La2YAlO6 (C2/m)

La2YAlO6 was modelled from La2LuAlO6 (C2/m; itself made from LaAlO3 by substitution) by replacing Lu by Y.

Method
VASP relaxed the cell in r2SCAN, with PBE PAW potentials (O, Al, Y_sv, La), a 520 eV cutoff, Gaussian smearing of 0.02 eV. A copy was also relaxed with LDA (VASP) and the machine-learned potential SevenNet-0.

Computing times, on virtual CPUs of a shared server
Method | k-points | One run
r2SCAN (VASP) | 6×6×6 | 3.4 min on 8 CPUs
LDA (VASP) | 6×6×6 | 3.4 min on 2 CPUs
r2SCAN+rVV10 (VASP) | 6×6×6 | 8.9 min on 4 CPUs
SevenNet-0 | n/a | 1.4 s on 1 CPU
One run is the wall time to compute the 10-atom cell from scratch, at fixed geometry with those k-points, plus any analysis of its bands, orbitals and charges, which differs between methods.

A machine-learned potential finds that this structure, once disturbed, distorts and gains at least 12 meV per atom.

Structure
Monoclinic, C2/m (No. 12), with a = 9.769 Å, b = 5.644 Å, c = 5.711 Å, β = 124.1°
O 8j (0.057, 0.236, 0.329), 4i (0.769, 0, 0.168)
Al 2c (0, 0, 1/2)
La 4i (0.254, 0, 0.269)
Y 2b (0, 1/2, 0)

La has 5 O at 2.38 to 2.52 Å; Y has 6 O at 2.21 to 2.24 Å; Al has 6 O at 1.91 to 1.97 Å.

Stability
At 0 K, SevenNet-0 finds it unstable, with imaginary vibration in a supercell of 80 atoms (down to 78i cm⁻¹).

Properties
Property | Method and value
Band gap (eV) | r2SCAN gives 4.44, LDA gives 3.94
Formation energy (eV/atom) | r2SCAN gives −3.684, LDA gives −3.758, SevenNet-0 gives −3.352
Volume per atom (Å³) | r2SCAN gives 13.04, LDA gives 12.55, SevenNet-0 gives 13.41
Bulk modulus (GPa) | SevenNet-0 gives 145
Harmonic-mean electron mass (m_e) | r2SCAN gives 1.172, LDA gives 1.198
Harmonic-mean hole mass (m_e) | r2SCAN gives 1.36, LDA gives 1.30

In r2SCAN the gap is indirect; the valence edge is mainly O p; the conduction edge is mainly La d.